Relaxed structures: VTa2NbS8

Biaxial strain was applied to VTa2NbS8 in the (001) plane. Positive strain is tensile. Indices refer to the conventional cell of the ordered crystal (Pmmm). The atoms and the rest of the lattice relaxed, so that the only stress is the imposed one.

VTa2NbS8 (Pmmm), -1% biaxial strain in the (001) plane, spin-polarized, relaxed in PBEsol (GPAW):
{"group": "Pmmm", "cell": {"a": 3.251, "b": 8.256, "c": 8.42}, "sites": [["Nb", "1a", 0, 0, 0], ["S", "2o", 0.5, 0.2091, 0], ["S", "2p", 0.5, 0.3008, 0.5], ["S", "2q", 0, 0, 0.2921], ["S", "2r", 0, 0.5, 0.2111], ["Ta", "1d", 0.5, 0, 0.5], ["Ta", "1f", 0.5, 0.5, 0], ["V", "1g", 0, 0.5, 0.5]]}

VTa2NbS8 (Pmmm), -2% biaxial strain in the (001) plane, spin-polarized, relaxed in PBEsol (GPAW):
{"group": "Pmmm", "cell": {"a": 3.219, "b": 8.173, "c": 8.444}, "sites": [["Nb", "1a", 0, 0, 0], ["S", "2o", 0.5, 0.2098, 0], ["S", "2p", 0.5, 0.3004, 0.5], ["S", "2q", 0, 0, 0.2913], ["S", "2r", 0, 0.5, 0.2123], ["Ta", "1d", 0.5, 0, 0.5], ["Ta", "1f", 0.5, 0.5, 0], ["V", "1g", 0, 0.5, 0.5]]}

VTa2NbS8 (Pmmm), -3% biaxial strain in the (001) plane, spin-polarized, relaxed in PBEsol (GPAW):
{"group": "Pmmm", "cell": {"a": 3.186, "b": 8.089, "c": 8.472}, "sites": [["Nb", "1a", 0, 0, 0], ["S", "2o", 0.5, 0.2104, 0], ["S", "2p", 0.5, 0.2999, 0.5], ["S", "2q", 0, 0, 0.2905], ["S", "2r", 0, 0.5, 0.2132], ["Ta", "1d", 0.5, 0, 0.5], ["Ta", "1f", 0.5, 0.5, 0], ["V", "1g", 0, 0.5, 0.5]]}

VTa2NbS8 (Pmmm), -3% biaxial strain in the (001) plane, other dimensions held, spin-polarized, relaxed in PBEsol (GPAW):
{"group": "Pmmm", "cell": {"a": 3.186, "b": 8.089, "c": 8.397}, "sites": [["Nb", "1a", 0, 0, 0], ["S", "2o", 0.5, 0.2105, 0], ["S", "2p", 0.5, 0.2998, 0.5], ["S", "2q", 0, 0, 0.2902], ["S", "2r", 0, 0.5, 0.214], ["Ta", "1d", 0.5, 0, 0.5], ["Ta", "1f", 0.5, 0.5, 0], ["V", "1g", 0, 0.5, 0.5]]}
